Relaxed structures: Rb2CaMgSb2

The Mg and Ca atoms of Rb2CaMgSb2 were arranged in different patterns on the sites that they share. All patterns used one cell of 24 atoms with 8 of these sites, and the atoms and the lattice relaxed.

Rb2CaMgSb2 (P21/m), relaxed in HSE06 (VASP):
{"group": "P2_1/m", "cell": {"a": 9.981, "b": 5.128, "c": 9.985, "beta": 117.85}, "sites": [["Ca", "2e", 0.1314, 0.75, 0.1299], ["Mg", "2e", 0.3757, 0.25, 0.3784], ["Rb", "2e", 0.1988, 0.75, 0.5529], ["Rb", "2e", 0.3053, 0.25, 0.9447], ["Sb", "2e", 0.0344, 0.25, 0.233], ["Sb", "2e", 0.4806, 0.75, 0.2923]]}

Rb2CaMgSb2 (P21/m), relaxed in PBEsol (VASP):
{"group": "P2_1/m", "cell": {"a": 9.855, "b": 5.074, "c": 9.861, "beta": 117.58}, "sites": [["Ca", "2e", 0.1312, 0.75, 0.1295], ["Mg", "2e", 0.3755, 0.25, 0.3777], ["Rb", "2e", 0.1985, 0.75, 0.5529], ["Rb", "2e", 0.3052, 0.25, 0.9455], ["Sb", "2e", 0.0326, 0.25, 0.2332], ["Sb", "2e", 0.4814, 0.75, 0.2899]]}

Rb2CaMgSb2 (P21/m), relaxed in r2SCAN (VASP):
{"group": "P2_1/m", "cell": {"a": 9.965, "b": 5.134, "c": 9.968, "beta": 117.63}, "sites": [["Ca", "2e", 0.1312, 0.75, 0.1297], ["Mg", "2e", 0.3758, 0.25, 0.3788], ["Rb", "2e", 0.1983, 0.75, 0.5537], ["Rb", "2e", 0.3057, 0.25, 0.9451], ["Sb", "2e", 0.0345, 0.25, 0.2328], ["Sb", "2e", 0.4802, 0.75, 0.2919]]}

Rb2CaMgSb2 (I4mm), relaxed in PBEsol (VASP):
{"group": "I4mm", "cell": {"a": 10.179, "c": 16.874}, "sites": [["Ca", "8d", 0, 0.2552, 0.7502], ["Mg", "8d", 0, 0.2456, 0.2508], ["Rb", "2a", 0, 0, 0.4282], ["Rb", "2a", 0, 0, 0.9309], ["Rb", "4b", 0, 0.5, 0.4281], ["Rb", "8c", 0.2491, 0.2491, 0.0718], ["Sb", "2a", 0, 0, 0.1562], ["Sb", "2a", 0, 0, 0.6495], ["Sb", "4b", 0, 0.5, 0.1493], ["Sb", "8c", 0.2405, 0.2405, 0.3473]]}

Rb2CaMgSb2 (I4mm), relaxed in r2SCAN (VASP):
{"group": "I4mm", "cell": {"a": 10.292, "c": 17.066}, "sites": [["Ca", "8d", 0, 0.2555, 0.75], ["Mg", "8d", 0, 0.2445, 0.2512], ["Rb", "2a", 0, 0, 0.4292], ["Rb", "2a", 0, 0, 0.9315], ["Rb", "4b", 0, 0.5, 0.4284], ["Rb", "8c", 0.249, 0.249, 0.0714], ["Sb", "2a", 0, 0, 0.158], ["Sb", "2a", 0, 0, 0.6504], ["Sb", "4b", 0, 0.5, 0.1503], ["Sb", "8c", 0.2398, 0.2398, 0.3458]]}

Rb2CaMgSb2 (Ima2), relaxed in PBEsol (VASP):
{"group": "Ima2", "cell": {"a": 10.188, "b": 10.221, "c": 16.804}, "sites": [["Ca", "4a", 0, 0, 0.7494], ["Ca", "4b", 0.25, 0.7435, 0.7503], ["Mg", "4a", 0, 0, 0.2491], ["Mg", "4b", 0.25, 0.2495, 0.2502], ["Rb", "4b", 0.25, 0.0025, 0.0727], ["Rb", "4b", 0.25, 0.0071, 0.5702], ["Rb", "8c", 0.0046, 0.2494, 0.4283], ["Sb", "4b", 0.25, 0.0065, 0.8501], ["Sb", "4b", 0.25, 0.0111, 0.3455], ["Sb", "8c", 0.0088, 0.2407, 0.153]]}

Rb2CaMgSb2 (Ima2), relaxed in r2SCAN (VASP):
{"group": "Ima2", "cell": {"a": 10.305, "b": 10.33, "c": 16.989}, "sites": [["Ca", "4a", 0, 0, 0.7496], ["Ca", "4b", 0.25, 0.7435, 0.7504], ["Mg", "4a", 0, 0, 0.2487], ["Mg", "4b", 0.25, 0.2485, 0.2503], ["Rb", "4b", 0.25, 0.0021, 0.0721], ["Rb", "4b", 0.25, 0.0077, 0.5697], ["Rb", "8c", 0.0045, 0.2492, 0.4287], ["Sb", "4b", 0.25, 0.0073, 0.8489], ["Sb", "4b", 0.25, 0.0114, 0.344], ["Sb", "8c", 0.0095, 0.24, 0.1545]]}
